Relaxed structures: NiAl5

In NiAl5, every Ni atom was replaced by Co, Cu or Pt. Each began in the structure of NiAl5, and the atoms and the lattice relaxed within its symmetry.

CoAl5 (P4/mmm), relaxed in PBEsol (GPAW):
{"group": "P4/mmm", "cell": {"a": 2.784, "c": 11.288}, "sites": [["Al", "1b", 0, 0, 0.5], ["Al", "2g", 0, 0, 0.1305], ["Al", "2h", 0.5, 0.5, 0.3169], ["Co", "1c", 0.5, 0.5, 0]]}

CuAl5 (P4/mmm), relaxed in PBE (VASP):
{"group": "P4/mmm", "cell": {"a": 2.853, "c": 11.456}, "sites": [["Al", "1b", 0, 0, 0.5], ["Al", "2g", 0, 0, 0.1464], ["Al", "2h", 0.5, 0.5, 0.3253], ["Cu", "1c", 0.5, 0.5, 0]]}

PtAl5 (P4/mmm), relaxed in PBE (VASP):
{"group": "P4/mmm", "cell": {"a": 2.869, "c": 11.62}, "sites": [["Al", "1b", 0, 0, 0.5], ["Al", "2g", 0, 0, 0.1513], ["Al", "2h", 0.5, 0.5, 0.3265], ["Pt", "1c", 0.5, 0.5, 0]]}

PtAl5 (P4/mmm), relaxed in PBEsol (GPAW):
{"group": "P4/mmm", "cell": {"a": 2.85, "c": 11.556}, "sites": [["Al", "1b", 0, 0, 0.5], ["Al", "2g", 0, 0, 0.1509], ["Al", "2h", 0.5, 0.5, 0.3264], ["Pt", "1c", 0.5, 0.5, 0]]}

PtAl5 (P4/mmm), held on the lattice of NiAl5, relaxed in PBE (VASP):
{"group": "P4/mmm", "cell": {"a": 2.819, "c": 11.334}, "sites": [["Al", "1b", 0, 0, 0.5], ["Al", "2g", 0, 0, 0.1549], ["Al", "2h", 0.5, 0.5, 0.3278], ["Pt", "1c", 0.5, 0.5, 0]]}

PtAl5 (P4/mmm), held on the lattice of NiAl5, relaxed in PBEsol (GPAW):
{"group": "P4/mmm", "cell": {"a": 2.803, "c": 11.257}, "sites": [["Al", "1b", 0, 0, 0.5], ["Al", "2g", 0, 0, 0.1544], ["Al", "2h", 0.5, 0.5, 0.3276], ["Pt", "1c", 0.5, 0.5, 0]]}
